Magnetic moments of Sr5Fe2MoO10 (I4/mmm)

The starting structure is that of Sr5Ni2BiO10 (I4/mmm), with Ni replaced by Fe, and Bi replaced by Mo.

Method
VASP relaxed the atoms and the lattice in PBE+U, with PBE PAW potentials (O, Fe_pv, Sr_sv, Mo_pv), a 520 eV cutoff, Gaussian smearing of 0.05 eV, U = 5.3 eV on Fe d, U = 4.38 eV on Mo d and 4×4×4 k-points along the computed cell's own vectors. r2SCAN was run once at that geometry, with no U, from the same starting spins. The spins are collinear and spin–orbit coupling is left out, so no moment has an orbital part. An atom's moment is the part within a sphere round it, so the atoms' moments needn't add up to the cell's. In a test, such moments on V to Ni lay typically 0.2 to 0.4 μB from measured ordered moments. In a test, a search of spin orders like the one below ended with antiparallel spins for three in four known antiferromagnets, and with parallel ones for seven in eight ferromagnets.

Computing times, on virtual CPUs of a shared server
Method | k-points | Work | Runs | Total CPU time
PBE+U (VASP) | 4×4×4 | 1 cell of 18 atoms, relaxed | 5 | 1.8 h
r2SCAN (VASP) | 4×4×4 | 1 cell of 18 atoms, fixed geometry | 1 | 73 min
A total includes any relaxation, mostly from another method's geometry, and further runs for band edges, spin states, other properties or references, whose cells and meshes can differ.

A machine-learned potential finds that the relaxed structure, once disturbed, distorts and gains about 91 meV per atom or more. The PBE+U formation energy is against the pure elements, each relaxed by the same method but with no U on Fe or Mo. It includes the fitted corrections of Wang et al. (2021) that the Materials Project uses: −0.687 eV for each O, −2.256 eV for each Fe and −3.202 eV for each Mo. In a test on known compounds, such values lay typically 0.05 eV per atom from measured enthalpies, and over 0.18 in one case of ten. It doesn't show whether the crystal is stable against other compounds.

Structure
The crystal is tetragonal, I4/mmm (No. 139), with a = 5.449 Å, c = 18.128 Å. These and the sites are of the conventional cell, and the computed one has 18 atoms.

Element | Site | Position | Spin moment in PBE+U (μB) | Spin moment in r2SCAN (μB)
O | 8f | 1/4, 1/4, 1/4 | 0.18 | 0.21
O | 4e | 0, 0, 0.1302 | 0.16 | 0.23
O | 4e | 0, 0, 0.3976 | −0.08 | −0.01
O | 4c | 0, 1/2, 0 | 0.02 | −0.03
Fe | 4e | 0, 0, 0.2362 | 4.26 | 3.95
Sr | 2a | 0, 0, 0 | 0.02 | 0.02
Sr | 8g | 0, 1/2, 0.1474 | 0.00 | 0.00
Mo | 2b | 0, 0, 1/2 | 2.11 | 0.69

Results
Property | Method and value
Net spin moment of the 18-atom cell | PBE+U gives 12.00 μB, r2SCAN gives 10.25 μB
Formation energy | PBE+U gives −2.467 eV/atom
Volume | PBE+U gives 14.95 Å³ per atom

In PBE+U the state given has parallel spins, and a gap at the computed k-points. Its spins started with sizes of 5 μB on Fe and 1 μB on Mo. The crystal was first relaxed from a start with parallel spins, and two other patterns of signs were then tried at that geometry. The first state is the one given. The nearest other had antiparallel spins that don't cancel, with a net moment of 0.87 μB for this cell, and lay 91 meV per atom of Fe or Mo above it. An order that wasn't tried may lie lower. The relaxation kept the symmetry of the atoms and their starting spins. Any distortions of under 0.02 Å were then averaged out. r2SCAN reached another spin state than PBE+U did.